BaSc2As2 (I4/mmm)

The starting structure is a calculated one from the Alexandria database (agm002943076).

Method
We optimised the atoms and lattice with plane-wave r2SCAN in our DFT code, keeping the symmetry. For comparison we relaxed it with the hybrid HSE06 (our DFT code).

Computing times, on virtual CPUs of a shared AMD EPYC server
Method | k-points | One run
r2SCAN (our DFT code) | 8×8×8 | 46 s on 1 CPU
r2SCAN+SOC (our DFT code) | 8×8×8 | 84 s on 1 CPU
OFR2 (VASP) | 8×8×8 | not given
HSE06 (our DFT code) | 7×7×7 | 40 s on 6 CPUs
One run is the wall time to compute the 5-atom cell from scratch, at fixed geometry with those k-points, plus any analysis of its bands, orbitals and charges, which differs between methods.

The plasma energy is the unscreened one, from the bands' slopes on the Fermi surface, which was sampled on a fine grid of its own, and not on the k-mesh. It is not the plasmon's energy, which is shifted by transitions between bands. Among metals that have been measured, Drude fits to optical data mostly come within 10% of such values for simple and noble metals. They are up to about 40% lower for transition metals and their compounds, and lower still for strongly correlated ones. The mean over directions is a root mean square. The resistivity is only the part that phonons cause in a perfect, ordered crystal, by the Boltzmann equation with harmonic phonons and no thermal expansion. In tests, half of 74 compounds measured 1.1 to 2 times r2SCAN's value, or 1.2 to 2.1 times PBEsol's, in part from their defects. A quarter measured more, carbides often several times as much, and a few about a third less than was computed. With a mean free path under about 3 nm a real metal's resistivity begins to saturate. That is left out, and may be why PBEsol puts titanium's and vanadium's about 25% high. Vanadium's is 60% high in r2SCAN, which makes its coupling too strong. The mean over directions is the inverse of the mean conductivity, and is near a polycrystal's value. HSE06 tends to make a metal's bands too wide and its moments too large, so a GGA is often nearer to measurement.

Structure
{"space_group": "I4/mmm (No. 139)", "abc_angstrom": [4.436, 4.436, 13.77], "angles": [90, 90, 90], "sites": [["Sc", "4d", 0, 0.5, 0.25], ["As", "4e", 0, 0, 0.3635], ["Ba", "2a", 0, 0, 0]]}

Properties
Property | Method and value
Formation energy (eV/atom) | r2SCAN gives −1.267, HSE06 gives −1.210
Volume per atom (Å³) | r2SCAN gives 27.10, HSE06 gives 27.01
Resistivity from phonons at 300 K (mean over directions), in μΩ cm | r2SCAN gives 95.6
Drude plasma energy (mean over directions), in eV | r2SCAN gives 2.82

It has no band gap in r2SCAN, and the states at the Fermi level are mainly Sc d. It has none in HSE06 either. PBEsol in our DFT code disagrees on the resistivity from phonons at 300 K (mean over directions), giving 55.2 μΩ cm.

Stability
At 0 K, r2SCAN finds no imaginary vibration in a supercell of 135 atoms.